Relaxed structures: Pb3ZrTi2O9

In Pb3ZrTi2O9, one O atom in 18 (site 2 of 6) was replaced by N or F. All runs used one cell of 30 atoms, in which the atoms and the lattice relaxed.

N substituting for O (site 2 of 6) in Pb3ZrTi2O9 (Pmm2), 1 in 18, relaxed in PBEsol:
30
Lattice="-3.9461 -0.0014 -4.2521 3.9461 -0.0014 -4.2521 0 -11.903 -0.0036" pbc="T T T"
Pb 0.003 -11.882 -7.971
Pb -0.026 -8.036 -7.975
Pb 0.089 -3.85 -7.919
O 0.001 -6.009 -6.499
O -0.004 -9.978 -6.404
O -1.973 -8.072 -6.375
O 0 -1.9 -6.404
Ti 1.973 -9.967 -6.056
Zr -1.973 -5.958 -6.097
Zr 1.973 -5.993 -6.06
Ti -1.973 -1.91 -6.081
Ti -1.973 -9.972 -6.027
Ti 1.973 -1.889 -5.987
O -1.973 -9.993 -4.269
O 1.973 -9.955 -4.289
O -1.973 -1.954 -4.317
O 1.973 -1.851 -4.228
O 1.973 -6.112 -4.11
O -1.973 -5.923 -4.135
Pb -0.003 -11.88 -3.719
Pb 0.026 -8.035 -3.723
Pb -0.089 -3.848 -3.667
O -1.973 -11.884 -2.206
O 1.973 -11.891 -2.172
O 0.004 -9.976 -2.152
O -1.973 -8.082 -2.203
O -0.001 -6.007 -2.247
O 1.973 -3.855 -2.211
O 0 -1.899 -2.152
N -1.973 -3.837 -2.126

F substituting for O (site 2 of 6) in Pb3ZrTi2O9 (Pmm2), 1 in 18, spin-polarized, relaxed in PBEsol:
30
Lattice="-3.9776 0.0036 -3.9791 3.9776 0.0036 -3.9791 0 -12.3933 -0.0019" pbc="T T T"
Pb 0.002 -8.807 -7.814
Pb -0.011 -4.264 -7.788
Pb -0.008 -0.306 -7.8
O -1.989 -12.323 -5.826
O 1.989 -12.344 -5.824
Ti -1.989 -10.517 -5.82
Ti 1.989 -10.46 -5.822
O 0.005 -10.288 -5.82
O 1.989 -8.361 -5.82
O -1.989 -8.294 -5.81
Zr 1.989 -6.401 -5.819
Zr -1.989 -6.316 -5.813
O 0.019 -5.851 -5.819
O -1.989 -3.913 -5.837
F 1.989 -3.899 -5.814
Ti -1.989 -2.125 -5.815
O 0.014 -1.897 -5.822
Ti 1.989 -1.872 -5.824
O -1.989 -10.291 -3.825
O 1.989 -10.29 -3.835
Pb -0.002 -8.811 -3.835
O 1.989 -5.86 -3.845
O -1.989 -5.848 -3.809
Pb 0.011 -4.268 -3.809
O -1.989 -1.907 -3.82
O 1.989 -1.897 -3.843
Pb 0.008 -0.31 -3.821
O -0.005 -10.291 -1.841
O -0.019 -5.855 -1.84
O -0.014 -1.9 -1.843
